HfZrBi (I4mm)

The starting structure is a calculated one from the Alexandria database (agm001843596).

How was it computed?
Our DFT code relaxed the cell in r2SCAN, with our DFT code's soft PAW datasets, plane waves to 500 eV, Gaussian smearing of 0.1 eV. That geometry also served for the hybrid HSE06 (our DFT code) and the hybrid HSEsol+SOC (our DFT code). A copy was also relaxed with PBEsol (our DFT code).

Computing times, on virtual CPUs of a shared AMD EPYC server
Method | k-points | One run
r2SCAN (our DFT code) | 10×10×10 | 50 s on 1 CPU
r2SCAN (VASP) | 10×10×10 | not given
PBEsol (our DFT code) | 10×10×10 | 31 s on 1 CPU
HLE17 (VASP) | 10×10×10 | not given
r2SCAN+SOC (our DFT code) | 10×10×10 | 90 s on 1 CPU
HSE06 (our DFT code) | 10×10×10 | 33 s on 8 CPUs
HSEsol+SOC (our DFT code) | 10×10×10 | 2.4 min on 16 CPUs
One run is the wall time to compute the 3-atom cell from scratch, at fixed geometry with those k-points, plus any analysis of its bands, orbitals and charges, which differs between methods.

The Fermi velocity is from interpolated bands, which at times puts it 10 to 20% too low. HSE06 tends to make a metal's bands too wide and its moments too large, so a GGA is often nearer to measurement. HSEsol+SOC tends to make a metal's bands too wide and its moments too large, so a GGA is often nearer to measurement. HSEsol is HSE06's screened hybrid on PBEsol in place of PBE. The density of states is a broadened average over interpolated bands, and can be 20% or more from the value at the Fermi level itself.

Where are the atoms?
The crystal is tetragonal (I4mm). Its primitive cell in extended XYZ format, in Å:
3
Lattice="0 -3.7782 0 -3.7782 0 0 1.8891 -1.8891 -4.8752" pbc="T T T"
Zr -1.889 -1.889 -1.662
Hf -1.889 -1.889 -4.863
Bi 0 -3.778 -3.269

What is known of its stability?
At 0 K, PBEsol finds no imaginary vibration at the zone centre.

What does the calculation predict?
Property | Method and value
Formation energy (eV/atom) | r2SCAN gives −0.266, PBEsol gives −0.276
Volume per atom (Å³) | r2SCAN gives 23.20, PBEsol gives 22.54
Bulk modulus (GPa) | PBEsol gives 109
Density of states at E_F (states/eV per atom) | r2SCAN gives 0.88, HSE06 gives 0.75, PBEsol gives 0.90, HSEsol+SOC gives 0.76
Shear modulus (GPa) | PBEsol gives 57
Debye temperature from elasticity (K) | PBEsol gives 259
Highest phonon at Γ (cm⁻¹) | PBEsol gives 168
Mean Fermi velocity (10⁵ m/s) | r2SCAN gives 2.8, HSE06 gives 3.0, PBEsol gives 3.0, HSEsol+SOC gives 3.0

It has no band gap in r2SCAN, and the states at the Fermi level are mainly Zr d and Hf d. It has none in HSE06 or HSEsol+SOC either.